Ba2GaAl (R3m)

The starting structure is a calculated one from the Open Quantum Materials Database.

How was it computed?
The geometry is from PBEsol (our DFT code, 420 eV cutoff) under symmetry constraints. Values from the hybrid HSE06 (our DFT code) follow a separate relaxation.

Computing times, on virtual CPUs of a shared AMD EPYC server
Method | k-points | One run
PBEsol (our DFT code) | 10×10×10 | 56 s on 1 CPU
r2SCAN (our DFT code) | 10×10×10 | 96 s on 1 CPU
TM (VASP) | 10×10×10 | not given
HSE06 (our DFT code) | 8×8×8 | 41 s on 8 CPUs
HISS (our DFT code) | 8×8×8 | 43 s on 8 CPUs
One run is the wall time to compute the 4-atom cell from scratch, at fixed geometry with those k-points, plus any analysis of its bands, orbitals and charges, which differs between methods.

The plasma energy is the unscreened one, from the bands' slopes on the Fermi surface, which was sampled on a fine grid of its own, and not on the k-mesh. It is not the plasmon's energy, which is shifted by transitions between bands. Among metals that have been measured, Drude fits to optical data mostly come within 10% of such values for simple and noble metals. They are up to about 40% lower for transition metals and their compounds, and lower still for strongly correlated ones. The mean over directions is a root mean square. The product ρλ of resistivity and mean free path follows from the Fermi surface alone, which was sampled on a fine grid of its own, and not on the k-mesh. It assumes one mean free path λ for all electrons, and gives neither ρ nor λ by itself. The smaller it is, the less resistivity a thin film's or wire's surfaces add. As a guide to real films it is rough: among metals that have been measured, fits to resistivity against thickness match it for some, and are larger for most, at times tenfold. The mean over directions is a harmonic one. HSE06 tends to make a metal's bands too wide and its moments too large, so a GGA is often nearer to measurement.

Where are the atoms?
Trigonal, R3m (No. 160, hexagonal axes), with a = 4.436 Å, c = 27.049 Å
Al 3a (0, 0, 0.7550)
Ga 3a (0, 0, 0.4214)
Ba 3a (0, 0, 0), 3a (0, 0, 0.1765)

What is known of its stability?
At 0 K, PBEsol finds no imaginary vibration in a supercell of 256 atoms.

What does the calculation predict?
Method | Formation energy (eV/atom) | Volume per atom (Å³) | Drude plasma energy (mean over directions), in eV | Resistivity times mean free path, ρλ (mean over directions), in 10⁻¹⁶ Ω m²
PBEsol | −0.309 | 38.41 | 1.64 | 59.8
HSE06 | −0.359 | 40.90 | n/a | n/a

It has no band gap in PBEsol. It has none in HSE06 or HISS either. Local-orbital PBEsol in the program CP2K has no result, as it failed a test of convergence.